Relaxed structures: NbWSSe3

In NbWSSe3, one S atom in 4 was replaced by P, As or I. All runs used one cell of 24 atoms, in which the atoms and the lattice relaxed.

P substituting for S in NbWSSe3 (P3m1), 1 in 4, relaxed in PBE+D3(BJ) (VASP):
{"group": "P3m1", "cell": {"a": 6.645, "c": 12.385}, "sites": [["Nb", "1a", 0, 0, 0.2512], ["Nb", "3d", 0.0014, 0.5007, 0.2532], ["P", "1a", 0, 0, 0.6213], ["S", "3d", 0.0004, 0.5002, 0.622], ["Se", "1a", 0, 0, 0.8774], ["Se", "1c", "2/3", "1/3", 0.1152], ["Se", "1c", "2/3", "1/3", 0.3914], ["Se", "3d", 0.1652, 0.3303, 0.3919], ["Se", "3d", 0.167, 0.334, 0.1138], ["Se", "3d", 0.501, 0.0021, 0.8781], ["W", "1c", "2/3", "1/3", 0.7418], ["W", "3d", 0.1669, 0.3338, 0.7415]]}

As substituting for S in NbWSSe3 (P3m1), 1 in 4, relaxed in PBE+D3(BJ) (VASP):
{"group": "P3m1", "cell": {"a": 6.654, "c": 12.412}, "sites": [["As", "1a", 0, 0, 0.61], ["Nb", "1a", 0, 0, 0.2508], ["Nb", "3d", 0.0006, 0.5003, 0.253], ["S", "3d", 0.0004, 0.5002, 0.6238], ["Se", "1a", 0, 0, 0.8757], ["Se", "1c", "2/3", "1/3", 0.1151], ["Se", "1c", "2/3", "1/3", 0.391], ["Se", "3d", 0.1652, 0.3305, 0.3909], ["Se", "3d", 0.167, 0.3341, 0.1139], ["Se", "3d", 0.501, 0.0021, 0.8797], ["W", "1c", "2/3", "1/3", 0.7434], ["W", "3d", 0.1687, 0.3375, 0.7433]]}

I substituting for S in NbWSSe3 (P3m1), 1 in 4, relaxed in PBE+D3(BJ) (VASP):
{"group": "P3m1", "cell": {"a": 6.66, "c": 12.606}, "sites": [["I", "1a", 0, 0, 0.5969], ["Nb", "1a", 0, 0, 0.2488], ["Nb", "3d", 0.5033, 0.0066, 0.2484], ["S", "3d", 0.5003, 0.0007, 0.6299], ["Se", "1a", 0, 0, 0.8779], ["Se", "1c", "2/3", "1/3", 0.1104], ["Se", "1c", "2/3", "1/3", 0.3877], ["Se", "3d", 0.0002, 0.5001, 0.8848], ["Se", "3d", 0.1668, 0.3337, 0.1136], ["Se", "3d", 0.168, 0.3361, 0.3834], ["W", "1c", "2/3", "1/3", 0.7498], ["W", "3d", 0.1712, 0.3424, 0.7493]]}
